Relaxed structures: BaLaZn2Si2

Films of BaLaZn2Si2 with (11-20) faces were cut to different thicknesses. Each has the bulk's composition, and bare surfaces. Indices refer to the conventional cell of the ordered crystal (P-3m1). The in-plane lattice was held at the bulk's, and all atoms relaxed.

The (11-20) surface of BaLaZn2Si2 (P-3m1), 4.2 Å film, relaxed in r2SCAN:
12
Lattice="9.345 0 0 0 7.3972 0 0 0 15.1168" pbc="T T F"
Ba 0 3.699 6.226
Zn 2.241 0.917 6.635
La 4.673 3.699 6.611
Zn 7.104 6.48 6.635
Si 6.73 1.377 6.677
Si 2.615 6.02 6.677
Si 2.615 2.321 8.44
Si 6.73 5.076 8.44
La 4.673 0 8.506
Zn 7.104 2.781 8.482
Zn 2.241 4.616 8.482
Ba 0 0 8.891

The (11-20) surface of BaLaZn2Si2 (P-3m1), 4.2 Å film, relaxed in PBEsol:
12
Lattice="9.1504 0 0 0 7.3388 0 0 0 15.1168" pbc="T T F"
Ba 0 3.669 6.297
Zn 2.254 0.957 6.605
La 4.575 3.669 6.612
Zn 6.897 6.382 6.605
Si 6.593 1.351 6.654
Si 2.558 5.988 6.654
La 4.575 0 8.504
Si 2.558 2.319 8.463
Zn 6.897 2.713 8.512
Zn 2.254 4.626 8.512
Si 6.593 5.02 8.463
Ba 0 0 8.819

The (11-20) surface of BaLaZn2Si2 (P-3m1), 4.2 Å film, relaxed in r2SCAN+SOC:
12
Lattice="9.3449 0 0 0 7.3962 0 0 0 15.1168" pbc="T T F"
Ba 0 3.698 6.229
Zn 2.243 0.918 6.634
La 4.672 3.698 6.611
Zn 7.102 6.479 6.634
Si 6.73 1.377 6.676
Si 2.615 6.019 6.676
Si 2.615 2.321 8.441
Si 6.73 5.075 8.441
La 4.672 0 8.506
Zn 7.102 2.781 8.483
Zn 2.243 4.616 8.483
Ba 0 0 8.888

The (11-20) surface of BaLaZn2Si2 (P-3m1), 6.4 Å film, relaxed in r2SCAN:
18
Lattice="9.345 0 0 0 7.3972 0 0 0 17.2336" pbc="T T F"
Ba 0 3.699 6.2
Si 6.708 1.411 6.442
Si 2.637 5.986 6.442
La 4.673 3.699 6.495
Zn 2.538 0.976 6.612
Zn 6.807 6.422 6.612
Ba 0 0 8.617
La 4.673 0 8.617
Si 2.511 2.465 8.617
Zn 6.848 2.452 8.617
Zn 2.497 4.945 8.617
Si 6.835 4.932 8.617
Zn 2.538 0.976 10.622
Zn 6.807 6.422 10.622
La 4.673 3.699 10.738
Si 6.708 1.411 10.791
Si 2.637 5.986 10.791
Ba 0 3.699 11.033

The (11-20) surface of BaLaZn2Si2 (P-3m1), 6.4 Å film, relaxed in PBEsol:
18
Lattice="9.1504 0 0 0 7.3388 0 0 0 17.2336" pbc="T T F"
Ba 0 3.669 6.27
Si 6.546 1.384 6.448
Si 2.604 5.954 6.448
La 4.575 3.669 6.531
Zn 2.51 1.002 6.614
Zn 6.64 6.336 6.614
Ba 0 0 8.617
La 4.575 0 8.617
Zn 6.683 2.415 8.617
Si 2.449 2.471 8.617
Zn 2.468 4.924 8.617
Si 6.702 4.867 8.617
Zn 2.51 1.002 10.62
Zn 6.64 6.336 10.62
La 4.575 3.669 10.702
Si 6.546 1.384 10.786
Si 2.604 5.954 10.786
Ba 0 3.669 10.963

The (11-20) surface of BaLaZn2Si2 (P-3m1), 6.4 Å film, relaxed in r2SCAN+SOC:
18
Lattice="9.3449 0 0 0 7.3962 0 0 0 17.2336" pbc="T T F"
Ba 0 3.698 6.201
Si 6.708 1.411 6.442
Si 2.637 5.985 6.442
La 4.672 3.698 6.496
Zn 2.538 0.976 6.612
Zn 6.806 6.421 6.612
Ba 0 0 8.617
La 4.672 0 8.617
Si 2.51 2.465 8.617
Zn 6.848 2.452 8.617
Zn 2.497 4.944 8.617
Si 6.835 4.931 8.617
Zn 2.538 0.976 10.622
Zn 6.806 6.421 10.622
La 4.672 3.698 10.737
Si 6.708 1.411 10.791
Si 2.637 5.985 10.791
Ba 0 3.698 11.033

The (11-20) surface of BaLaZn2Si2 (P-3m1), 8.5 Å film, relaxed in r2SCAN:
24
Lattice="9.345 0 0 0 7.3972 0 0 0 19.3504" pbc="T T F"
Ba 0 3.699 6.209
Si 6.794 1.423 6.493
Si 2.551 5.974 6.493
Zn 2.494 0.893 6.705
La 4.673 3.699 6.655
Zn 6.851 6.504 6.705
Si 2.504 2.491 8.524
Si 6.841 4.906 8.524
Ba 0 0 8.613
La 4.673 0 8.705
Zn 6.824 2.438 8.668
Zn 2.521 4.959 8.668
La 4.673 3.699 10.645
Zn 2.521 1.26 10.683
Ba 0 3.699 10.737
Zn 6.824 6.137 10.683
Si 6.841 1.207 10.826
Si 2.504 6.19 10.826
Zn 6.851 2.805 12.645
Zn 2.494 4.592 12.645
La 4.673 0 12.695
Si 2.551 2.276 12.857
Si 6.794 5.122 12.857
Ba 0 0 13.142

The (11-20) surface of BaLaZn2Si2 (P-3m1), 8.5 Å film, relaxed in PBEsol:
24
Lattice="9.1504 0 0 0 7.3388 0 0 0 19.3504" pbc="T T F"
Ba 0 3.669 6.269
Si 6.622 1.411 6.513
Si 2.528 5.928 6.513
Zn 2.468 0.919 6.693
La 4.575 3.669 6.662
Zn 6.682 6.42 6.693
Si 2.462 2.481 8.549
Si 6.689 4.858 8.549
Ba 0 0 8.597
La 4.575 0 8.694
Zn 6.699 2.42 8.68
Zn 2.452 4.919 8.68
Zn 2.452 1.249 10.67
La 4.575 3.669 10.656
Zn 6.699 6.089 10.67
Si 6.689 1.189 10.801
Ba 0 3.669 10.753
Si 2.462 6.15 10.801
La 4.575 0 12.688
Zn 6.682 2.75 12.657
Zn 2.468 4.589 12.657
Si 2.528 2.258 12.838
Si 6.622 5.081 12.838
Ba 0 0 13.082

The (11-20) surface of BaLaZn2Si2 (P-3m1), 8.5 Å film, relaxed in r2SCAN+SOC:
24
Lattice="9.3449 0 0 0 7.3962 0 0 0 19.3504" pbc="T T F"
Ba 0 3.698 6.208
Si 6.794 1.423 6.493
Si 2.551 5.973 6.493
Zn 2.496 0.893 6.705
La 4.672 3.698 6.655
Zn 6.849 6.503 6.705
Si 2.503 2.49 8.524
Si 6.842 4.906 8.524
Ba 0 0 8.612
La 4.672 0 8.707
Zn 6.825 2.438 8.667
Zn 2.52 4.958 8.667
La 4.672 3.698 10.644
Zn 2.52 1.26 10.683
Ba 0 3.698 10.738
Zn 6.825 6.136 10.683
Si 6.842 1.208 10.826
Si 2.503 6.189 10.826
Zn 6.849 2.805 12.645
Zn 2.496 4.591 12.645
La 4.672 0 12.696
Si 2.551 2.275 12.858
Si 6.794 5.121 12.858
Ba 0 0 13.143
